Monoclinic Sc6AlGaN8 from first principles

This crystal was modelled from Sc3InN4 (C2/c; itself made from ScN by substitution) by replacing 50% of the In by Ga in an ordered pattern, then replacing In by Al.

Structure relaxed by r2SCAN in the program VASP. Also run on that structure: the hybrid HSE06 (VASP). Relaxed separately: PBEsol (VASP).

Computing times, on virtual CPUs of a shared Intel Xeon server
Method | k-points | One run
r2SCAN (VASP) | 5×5×5 | 3.8 min on 4 CPUs
PBEsol (VASP) | 5×5×5 | 4.2 min on 2 CPUs
HSE06 (VASP) | 3×3×3 | 15 min on 16 CPUs
One run is the wall time to compute the 16-atom cell from scratch, at fixed geometry with those k-points, plus any analysis of its bands, orbitals and charges, which differs between methods.

The crystal is monoclinic (C2). Its primitive cell in extended XYZ format, in Å:
16
Lattice="3.1 -5.4258 0.0105 6.2489 0.0077 0.0105 -1.5472 0.8966 5.1174" pbc="T T T"
N 3.118 -0.899 2.577
N 1.608 -3.68 2.525
N 7.867 -5.399 0.032
N 3.103 -2.744 0.03
N 4.652 -3.641 2.549
N -0.02 -0.828 2.547
N 4.698 -1.815 5.12
N 4.583 -5.404 0.055
Sc 6.254 -2.725 3.858
Sc 1.555 -0.002 3.839
Sc 1.548 -1.804 1.279
Sc 6.241 -4.523 1.301
Sc 3.11 -2.734 3.849
Sc 4.69 -1.791 1.29
Ga 4.708 0.024 3.849
Al 3.098 -4.537 1.29

Sc has 6 N at 2.20 to 2.31 Å; Al has 6 N at 2.12 to 2.19 Å; Ga has 6 N at 2.17 to 2.24 Å.

At 0 K, the machine-learned potential PET-OMAD-S finds no imaginary vibration in a supercell of 32 atoms.

Property | r2SCAN | HSE06 | PBEsol
Band gap (eV) | 0.89 | 1.56 | 0.39
Formation energy (eV/atom) | −1.804 | n/a | −1.701
Volume per atom (Å³) | 10.86 | n/a | 10.67
Harmonic-mean electron mass (m_e) | 0.341 | n/a | 0.334
Harmonic-mean hole mass (m_e) | 0.48 | n/a | 0.45

In r2SCAN the gap is indirect; the valence edge is mainly N p; the conduction edge is mainly Sc d.